Crystal record: RbTlPtI6 (F-43m)

RbTlPtI6 was built from RbKPtI6 (F-43m; itself made from Rb2PtI6 by substitution) by replacing K by Tl.

Method
Structure relaxed by PBEsol in the program VASP. Also run on that structure: the hybrid HSE06@PBE (GPAW) and r2SCAN (GPAW). Relaxed separately: the machine-learned potential PET-OMat-S.

Computing times, on virtual CPUs of a shared server
Method | k-points | One run
PBEsol (VASP) | 4×4×4 | not given
r2SCAN (GPAW) | 4×4×4 | 4.4 min on 2 CPUs
HSE06@PBE (GPAW) | 2×2×2 | 91 s on 2 CPUs
PET-OMat-S | n/a | under 1 s on 1 CPU
One run is the wall time to compute the 9-atom cell from scratch, at fixed geometry with those k-points, plus any analysis of its bands, orbitals and charges, which differs between methods.

A machine-learned potential finds that this structure, once disturbed, distorts and gains at least 10 meV per atom. Spin-orbit coupling is left out of the properties listed below, though the crystal holds I, Pt and Tl. The formation energy's elemental references include the I2 molecule.

Structure
{"space_group": "F-43m (No. 216)", "abc_angstrom": [10.99, 10.99, 10.99], "angles": [90, 90, 90], "sites": [["Tl", "4c", 0.25, 0.25, 0.25], ["Rb", "4d", 0.25, 0.25, 0.75], ["I", "24f", 0, 0, 0.2422], ["Pt", "4a", 0, 0, 0]]}

Pt has 6 I at 2.66 Å.

Properties
Property | Method and value
Band gap (eV) | PBEsol gives 0.10, HSE06@PBE gives 0.83, r2SCAN gives 0.35
Formation energy (eV/atom) | PBEsol gives −0.767, PET-OMat-S gives −0.718
Volume per atom (Å³) | PBEsol gives 36.87, PET-OMat-S gives 41.14
Highest TO phonon at Γ (cm⁻¹) | PBEsol gives 187, PET-OMat-S gives 174

The PBEsol gap is so narrow that the bands may be crossed or inverted.

Stability
At 0 K, PBEsol finds it unstable, with imaginary vibration at the zone centre (down to 36i cm⁻¹).